Crystal record: Ca2IrNi (R3m)

Ca2IrNi was built from Sr2IrNi (R3m) by replacing Sr by Ca.

Our DFT code relaxed the cell in r2SCAN+D3(BJ), with our DFT code's soft PAW datasets, plane waves to 500 eV, Gaussian smearing of 0.1 eV. That geometry also served for the hybrid HSEsol (our DFT code). A copy was also relaxed with the hybrid HSE06+D3(BJ) (our DFT code) and rVV10 (our DFT code).

Computing times, on virtual CPUs of a shared AMD EPYC server
Method | k-points | One run
r2SCAN+D3(BJ) (our DFT code) | 11×11×11 | 2.7 min on 1 CPU
rVV10 (our DFT code) | 11×11×11 | 97 s on 1 CPU
r2SCAN+rVV10 (our DFT code) | 11×11×11 | 1.9 min on 1 CPU
HSEsol (our DFT code) | 9×9×9 | 1.7 min on 12 CPUs
HSE06+D3(BJ) (our DFT code) | 9×9×9 | 1.8 min on 12 CPUs
One run is the wall time to compute the 4-atom cell from scratch, at fixed geometry with those k-points, plus any analysis of its bands, orbitals and charges, which differs between methods.

r2SCAN+D3(BJ) tends to overstate a metal's moments. HSE06+D3(BJ) (our DFT code): In tests on layered crystals, this functional made a layer's own lattice about 1% too small, and put the layers about 3% too close. The Fermi velocity is from interpolated bands, which at times puts it 10 to 20% too low. HSE06+D3(BJ) tends to make a metal's bands too wide and its moments too large, so a GGA is often nearer to measurement. HSEsol tends to make a metal's bands too wide and its moments too large, so a GGA is often nearer to measurement. HSEsol is HSE06's screened hybrid on PBEsol in place of PBE. The density of states is a broadened average over interpolated bands, and can be 20% or more from the value at the Fermi level itself. The spins were started parallel, and another order may lie lower. A review of the runs doubts the highest phonon at Γ from HSE06+D3(BJ) (our DFT code), as the run may have ended in a false, metastable or unconverged electronic or spin state.

The crystal is trigonal (R3m). Its primitive cell in POSCAR format:
Ca2IrNi
1.0
-4.0801 0 0
2.0401 -3.5335 0
2.0401 1.1778 7.2543
Ni Ca Ir
1 2 1
Direct
0.1696 0.5848 0.7544
0.004 0.002 0.006
0.6676 0.8338 0.5013
0.502 0.251 0.753

Property | r2SCAN+D3(BJ) | HSE06+D3(BJ) | rVV10 | HSEsol
Formation energy (eV/atom) | −0.222 | −0.081 | −0.266 | n/a
Spin moment per atom (μB) | 0.09 | 0.05 | 0.04 | 0.06
Volume per atom (Å³) | 26.15 | 24.58 | 26.94 | n/a
Density of states at E_F (states/eV per atom) | 0.90 | 0.51 | 1.15 | 0.51
Highest phonon at Γ (cm⁻¹) | 248 | 213 | 247 | n/a
Mean Fermi velocity (10⁵ m/s) | 2.7 | n/a | 2.1 | n/a

It has no band gap in r2SCAN+D3(BJ), and the states at the Fermi level are mainly Ni d and Ir d. It has none in HSEsol or HSE06+D3(BJ) either. VdW-DF2 in the program VASP disagrees on the formation energy, giving −0.480 eV/atom.

At 0 K, r2SCAN+D3(BJ) finds no imaginary vibration at the zone centre.